Relaxed structures: Ga15GeAs11Sb3

A second Ge atom was put on As sites at different distances from the first, in Ge-doped Ga5As4Sb. All runs used one cell of 30 atoms, in which the atoms and the lattice relaxed.

Ga15GeAs11Sb3 (Cm), relaxed in LDA (GPAW):
{"group": "Cm", "cell": {"a": 6.995, "b": 12.125, "c": 16.663, "beta": 98.47}, "sites": [["As", "2a", 0.0165, 0, 0.0466], ["As", "2a", 0.1165, 0.5, 0.8514], ["As", "2a", 0.4153, 0, 0.2429], ["As", "4b", 0.0157, 0.3337, 0.0472], ["As", "4b", 0.1173, 0.1665, 0.8518], ["As", "4b", 0.2192, 0.3332, 0.6554], ["As", "4b", 0.4158, 0.3336, 0.2423], ["Ga", "2a", 0.0652, 0, 0.1943], ["Ga", "2a", 0.1661, 0.5, 0.999], ["Ga", "2a", 0.2653, 0, 0.8022], ["Ga", "2a", 0.3748, 0.5, 0.6137], ["Ga", "2a", 0.4601, 0, 0.3902], ["Ga", "4b", 0.0652, 0.3335, 0.195], ["Ga", "4b", 0.1654, 0.1672, 0.9992], ["Ga", "4b", 0.267, 0.3332, 0.8038], ["Ga", "4b", 0.3684, 0.1644, 0.613], ["Ga", "4b", 0.4629, 0.3344, 0.3896], ["Ge", "2a", 0.22, 0, 0.6558], ["Sb", "2a", 0.317, 0.5, 0.4534], ["Sb", "4b", 0.3195, 0.168, 0.4529]]}

Ga15Ge2As10Sb3 (Cm), close pair, relaxed in LDA (GPAW):
{"group": "Cm", "cell": {"a": 7.017, "b": 12.166, "c": 16.537, "beta": 98.14}, "sites": [["As", "2a", 0.3214, 0, 0.9548], ["As", "2a", 0.4204, 0.5, 0.7579], ["As", "4b", 0.111, 0.3326, 0.3443], ["As", "4b", 0.2171, 0.1668, 0.1511], ["As", "4b", 0.3209, 0.3336, 0.9541], ["As", "4b", 0.4204, 0.1664, 0.7576], ["Ga", "2a", 0.0613, 0, 0.1923], ["Ga", "2a", 0.1723, 0.5, 0.0031], ["Ga", "2a", 0.2703, 0, 0.806], ["Ga", "2a", 0.3699, 0.5, 0.6096], ["Ga", "2a", 0.4562, 0, 0.3851], ["Ga", "4b", 0.0666, 0.3354, 0.1938], ["Ga", "4b", 0.1702, 0.1667, 0.0022], ["Ga", "4b", 0.2697, 0.3331, 0.8053], ["Ga", "4b", 0.3676, 0.1657, 0.6091], ["Ga", "4b", 0.4598, 0.3357, 0.3856], ["Ge", "2a", 0.1114, 0, 0.3431], ["Ge", "2a", 0.2176, 0.5, 0.1517], ["Sb", "2a", 0.0157, 0.5, 0.5463], ["Sb", "4b", 0.0136, 0.1672, 0.5468]]}

Ga15Ge2As10Sb3 (P1), far pair, relaxed in LDA (GPAW):
30
Lattice="-0.0044 -7.02 0.0055 6.0722 -3.5061 0.0073 -2.0113 1.1555 16.3746" pbc="T T T"
Ga 2.023 -3.486 0.048
Ga 0.026 -0.023 0.04
Ga 4.018 -7.038 0.05
As 0 -4.689 0.73
As 4.047 -4.685 0.736
Ge 2.026 -1.173 0.733
Ga 0 -4.689 3.168
Ga 4.052 -4.687 3.175
Ga 2.03 -1.184 3.156
As 2.025 -5.863 3.959
As 0.006 -2.35 3.961
As 4.055 -2.348 3.964
Ga 4.062 -9.356 6.391
Ga 2.014 -5.844 6.381
Ga 0 -2.358 6.384
Sb 4.037 -7.019 7.424
Sb 2.039 -3.507 7.418
Sb 0.011 -0.018 7.417
Ga 0.001 -6.993 10.059
Ga 4.074 -7.031 10.06
Ga 2.006 -3.523 10.057
As 2.026 -8.19 10.736
Ge 0.005 -4.679 10.741
As 4.055 -4.679 10.736
Ga 2.023 -8.189 13.19
Ga 0.006 -4.692 13.182
Ga 4.06 -4.679 13.19
As 4.048 -9.357 13.962
As 2.035 -5.849 13.958
As 0.008 -2.353 13.954
